Relaxed structures: MgInGaO4

One point defect at a time was put into MgInGaO4: In-on-Ga antisite; In vacancy. The perfect cell has 28 atoms. Its lattice was held, and the atoms relaxed.

A neutral In-on-Ga antisite in MgInGaO4 (Imma), 28-atom cell, relaxed in r2SCAN (VASP):
28
Lattice="-6.0325 0 0 0 -6.1471 0 0 0 8.5482" pbc="T T T"
O -4.505 -1.537 0.063
O -1.528 -1.537 0.063
In -3.016 -4.61 1.126
O 0 -3.03 2.134
O 0 -0.044 2.134
O -3.016 -2.893 2.218
Mg -4.539 -1.537 2.174
Mg -1.493 -1.537 2.174
O -3.016 -0.18 2.218
Ga 0 -4.61 3.173
O -4.543 -1.537 4.249
O -1.49 -1.537 4.249
O -4.522 -4.61 4.31
O -1.51 -4.61 4.31
In -3.016 -3.055 4.315
In -3.016 -0.019 4.315
Ga 0 -1.537 5.379
O -3.016 -6.085 6.442
O 0 -6.097 6.368
Mg -4.548 -4.61 6.378
Mg -1.484 -4.61 6.378
O -3.016 -3.136 6.442
O 0 -3.124 6.368
Ga -3.016 -1.537 7.441
O -4.606 -4.61 8.389
O -1.427 -4.61 8.389
In 0 -3.053 8.514
In 0 -0.021 8.514

A neutral In-on-Ga antisite in MgInGaO4 (Imma), 28-atom cell, relaxed in PBEsol (VASP):
28
Lattice="-6.0304 0 0 0 -6.1482 0 0 0 8.5562" pbc="T T T"
O -4.499 -1.537 0.062
O -1.531 -1.537 0.062
In -3.015 -4.611 1.136
O 0 -3.03 2.135
O 0 -0.044 2.135
O -3.015 -2.892 2.221
Mg -4.54 -1.537 2.176
Mg -1.49 -1.537 2.176
O -3.015 -0.182 2.221
Ga 0 -4.611 3.167
O -4.524 -4.611 4.31
O -1.506 -4.611 4.31
In -3.015 -3.055 4.319
O -4.545 -1.537 4.255
O -1.486 -1.537 4.255
In -3.015 -0.019 4.319
Ga 0 -1.537 5.392
O -3.015 -6.085 6.448
O 0 -6.098 6.375
Mg -4.547 -4.611 6.382
Mg -1.484 -4.611 6.382
O -3.015 -3.137 6.448
O 0 -3.124 6.375
Ga -3.015 -1.537 7.44
O -4.601 -4.611 8.399
O -1.43 -4.611 8.399
In 0 -3.053 8.522
In 0 -0.021 8.522

A neutral In vacancy in MgInGaO4 (Imma), 28-atom cell, spin-polarized, relaxed in r2SCAN (VASP):
{"group": "P2/m", "cell": {"a": 6.147, "b": 6.032, "c": 8.548, "beta": 90.0}, "sites": [["Ga", "2m", 0.2269, 0, 0.6228], ["Ga", "2n", 0.2449, 0.5, 0.8692], ["In", "1a", 0, 0, 0], ["In", "1f", 0, 0.5, 0.5], ["In", "1h", 0.5, 0.5, 0.5], ["Mg", "4o", 0.2604, 0.2528, 0.2365], ["O", "2m", 0.0216, 0, 0.2536], ["O", "2m", 0.4999, 0, 0.7332], ["O", "2n", 0.0141, 0.5, 0.2518], ["O", "2n", 0.4951, 0.5, 0.2498], ["O", "4o", 0.2409, 0.2545, 0.0005], ["O", "4o", 0.2508, 0.2466, 0.4887]]}

A neutral In vacancy in MgInGaO4 (Imma), 28-atom cell, spin-polarized, relaxed in PBEsol (VASP):
{"group": "P2/m", "cell": {"a": 6.148, "b": 6.03, "c": 8.556, "beta": 90.0}, "sites": [["Ga", "2m", 0.2344, 0, 0.6273], ["Ga", "2n", 0.2414, 0.5, 0.8666], ["In", "1a", 0, 0, 0], ["In", "1f", 0, 0.5, 0.5], ["In", "1h", 0.5, 0.5, 0.5], ["Mg", "4o", 0.2706, 0.2464, 0.2387], ["O", "2m", 0.0214, 0, 0.2523], ["O", "2m", 0.496, 0, 0.7372], ["O", "2n", 0.0199, 0.5, 0.2498], ["O", "2n", 0.4989, 0.5, 0.2498], ["O", "4o", 0.24, 0.2578, 0.0011], ["O", "4o", 0.2491, 0.2477, 0.4903]]}
